Crystal record: AuSbAs2 (I-42d)

This crystal was derived from CuSbAs2 (I-42d) by replacing Cu by Au.

We optimised the atoms and lattice with plane-wave r2SCAN in our DFT code, keeping the symmetry. For comparison we relaxed it with the hybrid HSE06 (our DFT code), PBEsol (our DFT code) and the machine-learned potential MACE-MPA-0.

Computing times, on virtual CPUs of a shared AMD EPYC server
Method | k-points | One run
r2SCAN (our DFT code) | 8×8×8 | 2.8 min on 1 CPU
PBEsol (our DFT code) | 8×8×8 | 91 s on 1 CPU
r2SCAN+D3(BJ) (VASP) | 8×8×8 | not given
HSE06 (our DFT code) | 8×8×8 | 92 s on 16 CPUs
HISS (our DFT code) | 8×8×8 | 2.6 min on 16 CPUs
MACE-MPA-0 | n/a | under 1 s on 1 CPU
One run is the wall time to compute the 8-atom cell from scratch, at fixed geometry with those k-points, plus any analysis of its bands, orbitals and charges, which differs between methods.

HSE06 tends to make a metal's bands too wide and its moments too large, so a GGA is often nearer to measurement. The density of states is a broadened average over interpolated bands, and can be 20% or more from the value at the Fermi level itself.

The crystal is tetragonal (I-42d). Its primitive cell in fractional coordinates:
a, b, c = 7.349, 7.349, 7.349 Å; α, β, γ = 131.7°, 131.7°, 70.71°
Au 0.75 0.25 0.5
Au 0 0 0
As 0.6475 0.625 0.5225
As 0.375 0.8975 0.0225
As 0.1025 0.125 0.4775
As 0.875 0.3525 0.9775
Sb 0.25 0.75 0.5
Sb 0.5 0.5 0

At 0 K, r2SCAN finds no imaginary vibration at the zone centre. In r2SCAN it is unstable against its elements.

Formation energy (eV/atom): r2SCAN gives 0.102, HSE06 gives 0.101, PBEsol gives 0.147, MACE-MPA-0 gives 0.083
Volume per atom (Å³): r2SCAN gives 27.10, HSE06 gives 26.91, PBEsol gives 26.73, MACE-MPA-0 gives 27.82
Bulk modulus (GPa): PBEsol gives 66, MACE-MPA-0 gives 55
Density of states at E_F (states/eV per atom): r2SCAN gives 0.19, HSE06 gives 0.09, PBEsol gives 0.23
Shear modulus (GPa): PBEsol gives 17, MACE-MPA-0 gives 9
Debye temperature from elasticity (K): PBEsol gives 170, MACE-MPA-0 gives 126
Highest phonon at Γ (cm⁻¹): r2SCAN gives 204, PBEsol gives 209, MACE-MPA-0 gives 187

It has no band gap in r2SCAN. It has none in HSE06 either.